Relaxed structures: MgPb2S3

In MgPb2S3, every Mg atom was replaced by Be, Cd or Ba. Each began in the structure of MgPb2S3, and the atoms and the lattice relaxed within its symmetry.

MgPb2S3 (Immm), relaxed in r2SCAN (our DFT code):
{"group": "Immm", "cell": {"a": 3.969, "b": 5.823, "c": 12.343}, "sites": [["Mg", "2a", 0, 0, 0], ["Pb", "4i", 0, 0, 0.3329], ["S", "2d", 0, 0.5, 0], ["S", "4j", 0, 0.5, 0.3588]]}

MgPb2S3 (Immm), relaxed in PBEsol (our DFT code):
{"group": "Immm", "cell": {"a": 3.949, "b": 5.764, "c": 12.174}, "sites": [["Mg", "2a", 0, 0, 0], ["Pb", "4i", 0, 0, 0.332], ["S", "2d", 0, 0.5, 0], ["S", "4j", 0, 0.5, 0.3576]]}

MgPb2S3 (Immm), relaxed in BLYP (SIESTA):
{"group": "Immm", "cell": {"a": 4.098, "b": 6.002, "c": 12.637}, "sites": [["Mg", "2a", 0, 0, 0], ["Pb", "4i", 0, 0, 0.3327], ["S", "2d", 0, 0.5, 0], ["S", "4j", 0, 0.5, 0.3593]]}

BePb2S3 (Immm), unstable to distortion according to a learned potential, relaxed in PBEsol (our DFT code):
{"group": "Immm", "cell": {"a": 3.586, "b": 5.671, "c": 12.314}, "sites": [["Be", "2a", 0, 0, 0], ["Pb", "4i", 0, 0, 0.3307], ["S", "2d", 0, 0.5, 0], ["S", "4j", 0, 0.5, 0.3812]]}

BaPb2S3 (Immm), relaxed in PBEsol (our DFT code):
{"group": "Immm", "cell": {"a": 4.268, "b": 6.056, "c": 12.844}, "sites": [["Ba", "2a", 0, 0, 0], ["Pb", "4i", 0, 0, 0.3335], ["S", "2d", 0, 0.5, 0], ["S", "4j", 0, 0.5, 0.3247]]}

BaPb2S3 (Immm), relaxed in BLYP (SIESTA):
{"group": "Immm", "cell": {"a": 4.447, "b": 6.298, "c": 13.317}, "sites": [["Ba", "2a", 0, 0, 0], ["Pb", "4i", 0, 0, 0.3328], ["S", "2d", 0, 0.5, 0], ["S", "4j", 0, 0.5, 0.3256]]}

CdPb2S3 (Immm), held on the lattice of MgPb2S3, relaxed in r2SCAN (our DFT code):
{"group": "Immm", "cell": {"a": 3.969, "b": 5.822, "c": 12.343}, "sites": [["Cd", "2a", 0, 0, 0], ["Pb", "4i", 0, 0, 0.3334], ["S", "2d", 0, 0.5, 0], ["S", "4j", 0, 0.5, 0.352]]}

CdPb2S3 (Immm), held on the lattice of MgPb2S3, relaxed in PBEsol (our DFT code):
{"group": "Immm", "cell": {"a": 3.949, "b": 5.764, "c": 12.174}, "sites": [["Cd", "2a", 0, 0, 0], ["Pb", "4i", 0, 0, 0.3326], ["S", "2d", 0, 0.5, 0], ["S", "4j", 0, 0.5, 0.352]]}
